Relaxed structures: In2Ge2O7

Shear strain was applied to In2Ge2O7 between [100] and [010]. The strain is the decrease of the right angle between them, in hundredths of a radian. Only the atoms relaxed in the strained cells.

In2Ge2O7 (C2/m), +1.8% shear strain between [100] and [010], relaxed in PBEsol (VASP):
{"group": "P-1", "cell": {"a": 4.961, "b": 5.497, "c": 5.593, "alpha": 106.21, "beta": 97.32, "gamma": 97.1}, "sites": [["Ge", "2i", 0.4061, 0.2359, 0.2371], ["In", "2i", 0.0032, 0.3087, 0.6946], ["O", "1d", 0.5, 0, 0], ["O", "2i", 0.2117, 0.0727, 0.406], ["O", "2i", 0.2123, 0.4081, 0.0752], ["O", "2i", 0.2735, 0.5879, 0.5867]]}

In2Ge2O7 (C2/m), +3.6% shear strain between [100] and [010], relaxed in PBEsol (VASP):
{"group": "P-1", "cell": {"a": 4.961, "b": 5.449, "c": 5.641, "alpha": 106.22, "beta": 97.43, "gamma": 96.99}, "sites": [["Ge", "2i", 0.406, 0.2351, 0.2377], ["In", "2i", 0.0067, 0.3104, 0.6964], ["O", "1d", 0.5, 0, 0], ["O", "2i", 0.2114, 0.0713, 0.405], ["O", "2i", 0.2125, 0.409, 0.0765], ["O", "2i", 0.2735, 0.5887, 0.5862]]}

In2Ge2O7 (C2/m), +5.4% shear strain between [100] and [010], relaxed in PBEsol (VASP):
{"group": "P-1", "cell": {"a": 4.961, "b": 5.401, "c": 5.689, "alpha": 106.23, "beta": 97.54, "gamma": 96.87}, "sites": [["Ge", "2i", 0.4059, 0.2344, 0.2382], ["In", "2i", 0.0101, 0.3122, 0.698], ["O", "1d", 0.5, 0, 0], ["O", "2i", 0.2111, 0.07, 0.4039], ["O", "2i", 0.2127, 0.4101, 0.0777], ["O", "2i", 0.2736, 0.5897, 0.5858]]}
